Relaxed structures: Ba2Cu2BiAs

The As and Bi atoms of Ba2Cu2BiAs were arranged in different patterns on the sites that they share. All patterns used one cell of 24 atoms with 8 of these sites, and the atoms and the lattice relaxed.

Ba2Cu2BiAs (P-6m2), P-6m2 order with 0% unlike pairs, relaxed in r2SCAN (VASP):
{"group": "P-6m2", "cell": {"a": 4.54, "c": 9.44}, "sites": [["As", "1e", "2/3", "1/3", 0], ["Ba", "2g", 0, 0, 0.2368], ["Bi", "1d", "1/3", "2/3", 0.5], ["Cu", "1c", "1/3", "2/3", 0], ["Cu", "1f", "2/3", "1/3", 0.5]]}

Ba2Cu2BiAs (P-6m2), P-6m2 order with 0% unlike pairs, relaxed in PBEsol (GPAW):
{"group": "P-6m2", "cell": {"a": 4.493, "c": 9.344}, "sites": [["As", "1c", "1/3", "2/3", 0], ["Ba", "2g", 0, 0, 0.2361], ["Bi", "1f", "2/3", "1/3", 0.5], ["Cu", "1d", "1/3", "2/3", 0.5], ["Cu", "1e", "2/3", "1/3", 0]]}

Ba2Cu2BiAs (Pmmn), relaxed in r2SCAN (VASP):
{"group": "Pmmn", "origin": 2, "cell": {"a": 4.51, "b": 9.451, "c": 7.871}, "sites": [["As", "2a", 0.25, 0.25, 0.9199], ["Ba", "4e", 0.25, 0.5027, 0.2392], ["Bi", "2b", 0.25, 0.75, 0.5824], ["Cu", "2a", 0.25, 0.25, 0.6094], ["Cu", "2b", 0.25, 0.75, 0.9344]]}

Ba2Cu2BiAs (Pmmn), relaxed in PBEsol (GPAW):
{"group": "Pmmn", "origin": 2, "cell": {"a": 4.463, "b": 9.357, "c": 7.79}, "sites": [["As", "2a", 0.25, 0.25, 0.9205], ["Ba", "4e", 0.25, 0.5032, 0.2387], ["Bi", "2b", 0.25, 0.75, 0.5826], ["Cu", "2a", 0.25, 0.25, 0.6081], ["Cu", "2b", 0.25, 0.75, 0.9332]]}

Ba2Cu2BiAs (Pmma), relaxed in r2SCAN (VASP):
{"group": "Pmma", "cell": {"a": 9.487, "b": 4.51, "c": 7.872}, "sites": [["As", "2e", 0.25, 0, 0.8303], ["Ba", "2b", 0, 0.5, 0], ["Ba", "2c", 0, 0, 0.5], ["Bi", "2f", 0.25, 0.5, 0.3333], ["Cu", "2e", 0.25, 0, 0.1391], ["Cu", "2f", 0.25, 0.5, 0.6903]]}

Ba2Cu2BiAs (Pmma), relaxed in PBEsol (GPAW):
{"group": "Pmma", "cell": {"a": 9.394, "b": 4.465, "c": 7.785}, "sites": [["As", "2f", 0.25, 0.5, 0.8298], ["Ba", "2a", 0, 0, 0], ["Ba", "2d", 0, 0.5, 0.5], ["Bi", "2e", 0.25, 0, 0.3338], ["Cu", "2e", 0.25, 0, 0.6886], ["Cu", "2f", 0.25, 0.5, 0.1407]]}

Ba2Cu2BiAs (P-6m2), P-6m2 order with 50% unlike pairs, relaxed in r2SCAN (VASP):
{"group": "P-6m2", "cell": {"a": 9.06, "c": 9.449}, "sites": [["As", "1a", 0, 0, 0], ["As", "3k", 0.3341, 0.1671, 0.5], ["Ba", "2i", "2/3", "1/3", 0.2608], ["Ba", "6n", 0.1614, 0.3229, 0.2552], ["Bi", "1d", "1/3", "2/3", 0.5], ["Bi", "3j", 0.5014, 0.0029, 0], ["Cu", "1b", 0, 0, 0.5], ["Cu", "1c", "1/3", "2/3", 0], ["Cu", "3j", 0.3097, 0.1549, 0], ["Cu", "3k", 0.5099, 0.0198, 0.5]]}

Ba2Cu2BiAs (P-6m2), P-6m2 order with 50% unlike pairs, relaxed in PBEsol (GPAW):
{"group": "P-6m2", "cell": {"a": 8.965, "c": 9.358}, "sites": [["As", "1a", 0, 0, 0], ["As", "3k", 0.3338, 0.1669, 0.5], ["Ba", "2i", "2/3", "1/3", 0.262], ["Ba", "6n", 0.1611, 0.3222, 0.2556], ["Bi", "1d", "1/3", "2/3", 0.5], ["Bi", "3j", 0.5016, 0.0031, 0], ["Cu", "1b", 0, 0, 0.5], ["Cu", "1c", "1/3", "2/3", 0], ["Cu", "3j", 0.3111, 0.1556, 0], ["Cu", "3k", 0.5093, 0.0186, 0.5]]}
